Relaxed structures: BiSbS3

Sheets with different numbers of (001) layers were taken from layered BiSbS3, stacked as in the bulk. Indices refer to the conventional cell of the ordered crystal (P21/m). On the hexagonal axes of the simpler crystal in which Sb and Bi aren't told apart, (001) is of the type {0001}. Each sheet stands free in vacuum, and its atoms and in-plane lattice relaxed.

A sheet of BiSbS3 (P21/m), 1 layer, relaxed in PBE+D3(BJ):
10
Lattice="3.9315 0 0 0 6.8865 0 0 0 19.5419" pbc="T T F"
S 2.949 2.983 6.489
S 0.983 6.185 6.482
Sb 0.983 4.049 7.865
Bi 2.949 0.553 7.992
S 0.983 1.666 9.788
S 2.949 5.221 9.754
Bi 0.983 6.334 11.55
Sb 2.949 2.838 11.677
S 2.949 0.701 13.06
S 0.983 3.903 13.053

A sheet of BiSbS3 (P21/m), 2 layers, relaxed in PBE+D3(BJ):
20
Lattice="3.9366 0 0 0 6.8908 0 0 0 28.6439" pbc="T T F"
S 2.952 2.984 6.465
S 0.984 6.191 6.457
Sb 0.984 4.05 7.839
Bi 2.952 0.552 7.964
S 2.952 5.22 9.723
S 0.984 1.669 9.761
Bi 0.984 6.334 11.516
Sb 2.952 2.84 11.641
S 2.952 0.696 13.01
S 0.984 3.906 13.026
S 0.984 1.604 15.634
S 2.952 5.285 15.618
Sb 0.984 6.351 17.003
Bi 2.952 2.856 17.128
S 2.952 0.631 18.883
S 0.984 3.97 18.921
Bi 0.984 1.748 20.68
Sb 2.952 5.141 20.805
S 2.952 3 22.187
S 0.984 6.207 22.178
